Relaxed structures: PtSe2O5

In PtSe2O5, a fraction x of the Pt atoms was replaced by Pd. Every composition used one cell of 16 atoms with 2 of these sites, and the atoms and the lattice relaxed.

PdSe2O5 (C2/c), relaxed in rVV10:
{"group": "C2/c", "cell": {"a": 12.215, "b": 5.675, "c": 7.174, "beta": 107.72}, "sites": [["O", "4e", 0, 0.4452, 0.75], ["O", "8f", 0.1314, 0.2313, 0.5104], ["O", "8f", 0.1327, 0.2293, 0.126], ["Pd", "4a", 0, 0, 0], ["Se", "8f", 0.1424, 0.4132, 0.3215]]}
